Relaxed structures: CuCr2S4

In CuCr2S4, one Cr atom in 8 was replaced by Co or Pt. All runs used one cell of 28 atoms, in which the atoms and the lattice relaxed.

Co substituting for Cr in CuCr2S4 (I41/amd), 1 in 8, spin-polarized, relaxed in PBEsol:
{"group": "P2/m", "cell": {"a": 6.829, "b": 6.799, "c": 9.624, "beta": 90.34}, "sites": [["Co", "1a", 0, 0, 0], ["Cr", "1d", 0.5, 0, 0], ["Cr", "1f", 0, 0.5, 0.5], ["Cr", "1h", 0.5, 0.5, 0.5], ["Cr", "4o", 0.2508, 0.2498, 0.7512], ["Cu", "2m", 0.2465, 0, 0.371], ["Cu", "2n", 0.2446, 0.5, 0.1219], ["S", "2m", 0.0154, 0, 0.7658], ["S", "2m", 0.4861, 0, 0.7574], ["S", "2n", 0.0163, 0.5, 0.7428], ["S", "2n", 0.4875, 0.5, 0.7452], ["S", "4o", 0.2417, 0.2282, 0.9936], ["S", "4o", 0.2492, 0.2635, 0.507]]}

Pt substituting for Cr in CuCr2S4 (I41/amd), 1 in 8, spin-polarized, relaxed in PBEsol:
{"group": "P2/m", "cell": {"a": 6.904, "b": 6.824, "c": 9.713, "beta": 90.73}, "sites": [["Cr", "1d", 0.5, 0, 0], ["Cr", "1f", 0, 0.5, 0.5], ["Cr", "1h", 0.5, 0.5, 0.5], ["Cr", "4o", 0.2564, 0.2546, 0.7456], ["Cu", "2m", 0.2485, 0, 0.3701], ["Cu", "2n", 0.2403, 0.5, 0.1254], ["Pt", "1a", 0, 0, 0], ["S", "2m", 0.0232, 0, 0.7555], ["S", "2m", 0.4864, 0, 0.7577], ["S", "2n", 0.0182, 0.5, 0.7412], ["S", "2n", 0.4922, 0.5, 0.7426], ["S", "4o", 0.2498, 0.2647, 0.5052], ["S", "4o", 0.2526, 0.2369, 0.9893]]}
